Relaxed structures: BaPbZr2O6

The amount of F in BaPbZr2O6 was varied, by putting it in place of one O atom (4-fold site) in cells of 20 and 10 atoms. In each cell the atoms and the lattice relaxed.

F substituting for O (4-fold site) in BaPbZr2O6 (Pmm2), 8.33% F, relaxed in PBE (VASP):
20
Lattice="-4.2287 0.0257 -4.285 4.2287 0.0257 -4.285 0 -8.4752 0.0504" pbc="T T T"
O 0 -6.3 -6.672
F 0 -2.143 -6.652
Zr 0 -6.327 -4.634
O 0 -4.205 -4.629
O -2.115 -6.291 -4.423
O 2.115 -6.291 -4.423
O -2.124 -2.155 -4.443
O 2.124 -2.155 -4.443
Zr 0 -2.116 -4.426
O 0 0.013 -4.372
Pb -2.133 -8.322 -2.931
Pb 2.133 -8.322 -2.931
O 0 -6.217 -2.382
Ba -2.135 -4.264 -2.449
Ba 2.135 -4.264 -2.449
O 0 -2.281 -2.392
Zr 0 -2.13 -0.397
Zr 0 -6.338 -0.346
O 0 -4.228 -0.167
O 0 -0.018 -0.094

F substituting for O (4-fold site) in BaPbZr2O6 (Pmm2), 16.7% F, relaxed in PBE (VASP):
10
Lattice="-4.1884 0 0 0 0.1562 -4.3317 0 -8.4181 0.3067" pbc="T T T"
O -2.094 -1.911 -4.142
Pb -2.094 -8.197 -2.398
O 0 -6.085 -2.375
Ba -2.094 -4.247 -2.329
F 0 -2.311 -2.184
O 0 -0.009 -0.576
Zr 0 -6.331 -0.221
O -2.094 -6.244 -0.192
O 0 -4.141 -0.124
Zr 0 -2.033 -0.038
